Relaxed structures: Co3Ge2S2

In Co3Ge2S2, every S atom was replaced by Se or Te. Each began in the structure of Co3Ge2S2, and the atoms and the lattice relaxed within its symmetry.

Co3Ge2Se2 (R-3m), held on the lattice of Co3Ge2S2, relaxed in PBEsol (GPAW):
{"group": "R-3m", "cell": {"a": 5.107, "c": 12.303}, "sites": [["Co", "9d", 0, 0.5, 0.5], ["Ge", "3a", 0, 0, 0], ["Ge", "3b", 0, 0, 0.5], ["Se", "6c", 0, 0, 0.299]]}
